Orthorhombic Ag2CdSnS4 from first principles

Ag2CdSnS4 was modelled from Ag2ZnSnS4 (I-42m) by rearranging the Zn and Ag atoms into a pattern of space group Ama2, then replacing Zn by Cd.

Method
VASP relaxed the cell in r2SCAN, with PBE PAW potentials (S, Ag, Cd, Sn_d), a 450 eV cutoff, Gaussian smearing of 0.02 eV. That geometry also served for G0W0@HSE06 (VASP).

Computing times, on virtual CPUs of a shared Intel Xeon server
Method | k-points | One run
r2SCAN (VASP) | 4×4×3 | 4.6 min on 6 CPUs
HSE06 (VASP) | 2×2×2 | 4.8 min on 8 CPUs
PBE0 (VASP) | 2×2×2 | 4.4 min on 8 CPUs
G0W0@HSE06 (VASP) | 2×2×1 | 26 min on 16 CPUs
evGW0@r2SCAN (VASP) | 2×2×1 | 21 min on 16 CPUs
One run is the wall time to compute the 16-atom cell from scratch, at fixed geometry with those k-points, plus any analysis of its bands, orbitals and charges, which differs between methods.

The G0W0@HSE06 gap is rough, as its basis and k-mesh aren't fully converged. The formation energy's elemental references include the S8 molecule.

Properties
Band gap (eV): r2SCAN gives 0.40, G0W0@HSE06 gives 1.17
Formation energy (eV/atom): r2SCAN gives −0.450
Volume per atom (Å³): r2SCAN gives 24.60
Harmonic-mean electron mass (m_e): r2SCAN gives 0.114

In r2SCAN the gap is direct; the valence edge is mainly S p and Ag d. The self-consistent evGW0@r2SCAN in the program VASP gives a band gap of 0.90 eV. PBE0 typically makes a semiconductor's gap 0.5 eV too wide. The hybrid PBE0 in the program VASP disagrees on the band gap, giving 1.77 eV. PBEsol in the program VASP disagrees on the band gap, giving 0.00 eV.

Stability
At 0 K, the machine-learned potential SevenNet-l3i5 finds no imaginary vibration at the zone centre.

Structure
The crystal is orthorhombic (Ama2). Its primitive cell in POSCAR format:
Ag2CdSnS4
1.0
-2.9328 -2.9328 -5.706
2.9328 2.9328 -5.706
5.8809 -5.8809 0
S Ag Cd Sn
8 4 2 2
Direct
0.3818 0.3756 0.7618
0.8756 0.8818 0.2618
0.8831 0.3554 0.5
0.3808 0.8672 0
0.3818 0.3756 0.2382
0.8756 0.8818 0.7382
0.3672 0.8808 0.5
0.8554 0.3831 0
0.0027 0.9944 0
0.4944 0.5027 0.5
0.4966 0.9966 0.25
0.4966 0.9966 0.75
0.0036 0.5036 0.75
0.0036 0.5036 0.25
0.0135 0.9876 0.5
0.4876 0.5135 0